Relaxed structures: CdTiO3

In CdTiO3, one Ti atom in 8 was replaced by V, Zr or In. All runs used one cell of 40 atoms, in which the atoms and the lattice relaxed.

V substituting for Ti in CdTiO3 (Pmc21), 1 in 8, spin-polarized, relaxed in r2SCAN:
40
Lattice="0.0019 5.3231 5.4313 -0.0027 -5.315 5.4234 7.6094 0.0033 -0.0005" pbc="T T T"
O 1.547 0.335 1.432
O 6.096 0.287 1.376
Cd 7.599 -1.274 2.754
O 3.81 0.889 2.811
V 1.863 1.296 2.859
Ti 5.713 1.346 2.9
Cd 3.794 -1.321 3.167
O 0.01 1.83 3.162
O 1.548 -0.254 4.089
O 6.056 -0.261 4.086
O 2.255 -2.923 4.609
O 5.345 -2.921 4.601
O 2.27 2.391 4.579
O 5.354 2.412 4.612
Cd 7.596 -4.05 5.405
Cd 0 1.254 5.421
O 3.805 -0.855 5.549
Ti 1.906 -1.369 5.638
Ti 5.712 -1.365 5.618
Ti 1.913 3.901 5.576
Ti 5.713 3.975 5.61
O 3.798 4.476 5.553
O 7.603 -1.81 5.824
Cd 3.809 -3.955 5.88
Cd 3.819 1.337 5.859
O 0.015 3.515 5.883
O 1.529 0.289 6.812
O 6.073 0.29 6.799
O 2.23 -2.365 7.324
O 5.373 -2.37 7.316
O 2.257 2.945 7.325
O 5.342 2.94 7.327
Cd 0.013 -1.271 8.145
O 3.798 0.854 8.25
Ti 1.901 1.362 8.322
Ti 5.706 1.362 8.311
Cd 3.804 -1.361 8.567
O 7.606 1.826 8.566
O 6.074 -0.266 9.518
O 1.518 -0.25 9.555

V substituting for Ti in CdTiO3 (Pmc21), 1 in 8, spin-polarized, relaxed in PBEsol:
40
Lattice="0.0036 5.3024 5.4124 -0.0023 -5.2926 5.4028 7.5886 0.0042 0.0009" pbc="T T T"
O 1.536 0.335 1.414
O 6.078 0.293 1.363
Cd 7.58 -1.267 2.751
O 3.792 0.888 2.796
V 1.858 1.287 2.843
Ti 5.696 1.333 2.9
Cd 3.783 -1.316 3.165
O 0.021 1.821 3.153
O 6.043 -0.261 4.064
O 1.556 -0.25 4.063
O 2.257 -2.918 4.593
O 5.328 -2.915 4.585
O 2.27 2.375 4.565
O 5.336 2.398 4.597
Cd 7.572 -4.032 5.384
Cd 0.004 1.254 5.404
O 3.799 -0.845 5.532
O 3.785 4.467 5.53
Ti 1.898 -1.358 5.623
Ti 5.693 -1.359 5.609
Ti 1.918 3.886 5.556
Ti 5.706 3.96 5.596
O 7.586 -1.806 5.799
Cd 3.809 1.336 5.845
Cd 3.804 -3.935 5.86
O 0.011 3.5 5.869
O 1.525 0.289 6.779
O 6.065 0.296 6.766
O 2.224 -2.357 7.308
O 5.363 -2.347 7.295
O 2.253 2.944 7.303
O 5.318 2.938 7.303
Cd 0.011 -1.266 8.116
O 3.789 0.846 8.216
Ti 1.899 1.358 8.299
Ti 5.692 1.36 8.284
Cd 3.797 -1.357 8.54
O 7.586 1.826 8.537
O 6.059 -0.264 9.476
O 1.506 -0.249 9.513

Zr substituting for Ti in CdTiO3 (Pmc21), 1 in 8, relaxed in r2SCAN:
40
Lattice="-0.0209 5.3433 5.4763 -0.0267 -5.3367 5.4698 7.7011 0.0041 -0.0331" pbc="T T T"
O 1.468 0.208 1.343
O 6.165 0.275 1.342
Cd 7.688 -1.289 2.687
O 3.898 0.789 2.789
Ti 5.779 1.368 2.848
Zr 1.917 1.35 2.998
Cd 3.894 -1.405 3.17
O 7.598 1.91 3.167
O 6.145 -0.262 4.103
O 1.427 -0.316 4.185
O 5.372 -2.897 4.556
O 5.334 2.448 4.573
O 2.231 -2.965 4.694
O 2.285 2.397 4.765
Cd -0.012 -4.07 5.452
O 3.795 -0.838 5.511
Cd 7.659 1.258 5.475
Ti 5.836 -1.351 5.617
Ti 5.823 3.946 5.623
O 3.804 4.511 5.579
Ti 1.987 -1.383 5.676
Ti 1.961 4.059 5.656
O 7.633 3.486 5.848
Cd 3.895 -3.97 5.869
O 7.63 -1.839 5.907
Cd 3.894 1.361 5.94
O 6.07 0.27 6.83
O 1.484 0.3 6.882
O 5.322 -2.435 7.289
O 5.378 2.916 7.311
O 2.281 -2.276 7.385
O 2.219 2.971 7.446
Cd -0.026 -1.212 8.207
O 3.786 0.885 8.303
Ti 1.93 1.361 8.358
Ti 5.794 1.378 8.385
O 7.628 1.821 8.611
Cd 3.893 -1.318 8.651
O 1.5 -0.277 9.597
O 6.071 -0.257 9.554

Zr substituting for Ti in CdTiO3 (Pmc21), 1 in 8, relaxed in PBEsol:
40
Lattice="-0.0199 5.3192 5.4548 -0.0265 -5.3138 5.4496 7.6845 0.0047 -0.0322" pbc="T T T"
O 1.454 0.208 1.341
O 6.15 0.277 1.324
Cd 7.671 -1.281 2.679
O 3.886 0.782 2.774
Ti 5.765 1.362 2.839
Zr 1.912 1.344 2.99
Cd 3.884 -1.399 3.16
O 7.581 1.906 3.156
O 6.133 -0.263 4.074
O 1.416 -0.318 4.171
O 5.355 -2.89 4.539
O 5.317 2.431 4.552
O 2.229 -2.962 4.679
O 2.282 2.377 4.759
Cd -0.012 -4.051 5.434
O 3.791 -0.832 5.486
Cd 7.645 1.251 5.456
Ti 5.826 -1.34 5.6
Ti 5.815 3.928 5.606
Ti 1.963 4.042 5.637
O 3.799 4.496 5.552
Ti 1.985 -1.377 5.657
O 7.621 3.466 5.828
Cd 3.886 -3.949 5.853
O 7.618 -1.835 5.888
Cd 3.889 1.354 5.919
O 6.059 0.274 6.792
O 1.476 0.294 6.853
O 5.308 -2.417 7.259
O 5.362 2.91 7.282
O 2.282 -2.261 7.367
O 2.219 2.965 7.421
Cd -0.023 -1.206 8.178
O 3.781 0.874 8.267
Ti 1.928 1.353 8.329
Ti 5.781 1.372 8.36
Cd 3.888 -1.316 8.623
O 7.615 1.818 8.581
O 6.062 -0.262 9.507
O 1.494 -0.275 9.558

In substituting for Ti in CdTiO3 (Pmc21), 1 in 8, spin-polarized, relaxed in r2SCAN:
40
Lattice="-0.0111 5.345 5.4801 -0.0242 -5.3214 5.457 7.7477 0.0093 -0.0242" pbc="T T T"
O 6.181 0.25 1.256
O 1.41 0.135 1.354
Cd 0.029 -1.272 2.733
O 3.953 0.773 2.693
In 1.942 1.348 3.002
Ti 5.803 1.342 3.034
O 7.608 1.924 3.144
Cd 3.949 -1.39 3.166
O 6.161 -0.249 4.029
O 1.381 -0.301 4.242
O 5.389 -2.878 4.489
O 5.328 2.447 4.496
O 2.267 -2.959 4.692
O 2.285 2.407 4.815
Cd 0.021 -4.039 5.485
O 3.817 -0.798 5.47
Cd 0.038 1.262 5.489
O 3.819 4.529 5.538
Ti 2.036 -1.352 5.688
Ti 5.883 -1.328 5.737
Ti 5.892 4.012 5.738
Ti 2.018 4.054 5.686
O 7.653 3.469 5.829
Cd 3.957 -3.935 5.902
O 7.67 -1.83 5.884
Cd 3.941 1.397 5.949
O 6.124 0.293 6.756
O 1.49 0.286 6.92
O 5.361 -2.396 7.213
O 5.379 2.91 7.238
O 2.309 -2.193 7.384
O 2.247 2.976 7.451
Cd 0.025 -1.235 8.226
O 3.8 0.882 8.282
Ti 1.989 1.356 8.418
Ti 5.87 1.378 8.468
O 7.672 1.861 8.61
Cd 3.944 -1.333 8.661
O 6.101 -0.244 9.47
O 1.485 -0.21 9.615

In substituting for Ti in CdTiO3 (Pmc21), 1 in 8, spin-polarized, relaxed in PBEsol:
40
Lattice="-0.0128 5.3267 5.4649 -0.0249 -5.3042 5.443 7.7237 0.0087 -0.0259" pbc="T T T"
O 6.158 0.256 1.246
O 1.381 0.13 1.356
Cd 0.033 -1.269 2.721
O 3.942 0.759 2.67
In 1.936 1.342 2.995
Ti 5.788 1.334 3.022
O 7.58 1.93 3.135
Cd 3.928 -1.389 3.16
O 6.146 -0.254 4.012
O 1.368 -0.307 4.232
O 5.37 -2.867 4.478
O 5.301 2.442 4.484
O 2.264 -2.958 4.688
O 2.278 2.387 4.817
Cd 0.019 -4.023 5.468
O 3.81 -0.793 5.452
Cd 0.036 1.258 5.474
O 3.809 4.518 5.519
Ti 2.028 -1.353 5.675
Ti 5.859 -1.326 5.719
Ti 2.009 4.044 5.669
Ti 5.869 4.002 5.72
O 7.633 3.449 5.811
Cd 3.941 -3.92 5.888
O 7.653 -1.828 5.867
Cd 3.927 1.39 5.936
O 6.107 0.299 6.733
O 1.481 0.288 6.897
O 5.342 -2.39 7.191
O 5.356 2.899 7.22
O 2.307 -2.176 7.376
O 2.243 2.972 7.439
Cd 0.032 -1.225 8.199
O 3.796 0.874 8.256
Ti 1.975 1.346 8.385
Ti 5.845 1.37 8.44
Cd 3.931 -1.33 8.639
O 7.652 1.857 8.588
O 6.086 -0.252 9.439
O 1.48 -0.212 9.589
